Relaxed structures: ZnInF6

A uniaxial stress strained ZnInF6 along [0001]. Positive strain is tensile. The atoms and the rest of the lattice relaxed, so that the only stress is the imposed one.

ZnInF6 (R-3), relaxed in r2SCAN (VASP):
{"group": "R-3", "cell": {"a": 5.107, "c": 13.999}, "sites": [["F", "18f", 0.0147, 0.3705, 0.7475], ["In", "3b", 0, 0, 0.5], ["Zn", "3a", 0, 0, 0]]}

ZnInF6 (R-3), relaxed in PBEsol (VASP):
{"group": "R-3", "cell": {"a": 5.197, "c": 13.91}, "sites": [["F", "18f", 0.0138, 0.3784, 0.7478], ["In", "3b", 0, 0, 0.5], ["Zn", "3a", 0, 0, 0]]}

ZnInF6 (R-3), -1.2% uniaxial strain along [0001], relaxed in r2SCAN (VASP):
{"group": "R-3", "cell": {"a": 5.143, "c": 13.831}, "sites": [["F", "18f", 0.0149, 0.6428, 0.7476], ["In", "3b", 0, 0, 0.5], ["Zn", "3a", 0, 0, 0]]}

ZnInF6 (R-3), -1.2% uniaxial strain along [0001], relaxed in PBEsol (VASP):
{"group": "R-3", "cell": {"a": 5.236, "c": 13.743}, "sites": [["F", "18f", 0.014, 0.6334, 0.7479], ["In", "3b", 0, 0, 0.5], ["Zn", "3a", 0, 0, 0]]}

ZnInF6 (R-3), +1.2% uniaxial strain along [0001], relaxed in r2SCAN (VASP):
{"group": "R-3", "cell": {"a": 5.068, "c": 14.167}, "sites": [["F", "18f", 0.0146, 0.6463, 0.7475], ["In", "3b", 0, 0, 0.5], ["Zn", "3a", 0, 0, 0]]}

ZnInF6 (R-3), +1.2% uniaxial strain along [0001], relaxed in PBEsol (VASP):
{"group": "R-3", "cell": {"a": 5.156, "c": 14.077}, "sites": [["F", "18f", 0.0137, 0.6377, 0.7477], ["In", "3b", 0, 0, 0.5], ["Zn", "3a", 0, 0, 0]]}

ZnInF6 (R-3), +2.4% uniaxial strain along [0001], relaxed in r2SCAN (VASP):
{"group": "R-3", "cell": {"a": 5.032, "c": 14.335}, "sites": [["F", "18f", 0.0144, 0.3665, 0.7474], ["In", "3b", 0, 0, 0.5], ["Zn", "3a", 0, 0, 0]]}

ZnInF6 (R-3), +2.4% uniaxial strain along [0001], relaxed in PBEsol (VASP):
{"group": "R-3", "cell": {"a": 5.115, "c": 14.244}, "sites": [["F", "18f", 0.0135, 0.3735, 0.7476], ["In", "3b", 0, 0, 0.5], ["Zn", "3a", 0, 0, 0]]}

ZnInF6 (R-3), +2.4% uniaxial strain along [0001], other dimensions held, relaxed in r2SCAN (VASP):
{"group": "R-3", "cell": {"a": 5.105, "c": 14.335}, "sites": [["F", "18f", 0.0136, 0.6373, 0.7474], ["In", "3b", 0, 0, 0.5], ["Zn", "3a", 0, 0, 0]]}

ZnInF6 (R-3), +2.4% uniaxial strain along [0001], other dimensions held, relaxed in PBEsol (VASP):
{"group": "R-3", "cell": {"a": 5.196, "c": 14.244}, "sites": [["F", "18f", 0.0127, 0.385, 0.7476], ["In", "3b", 0, 0, 0.5], ["Zn", "3a", 0, 0, 0]]}
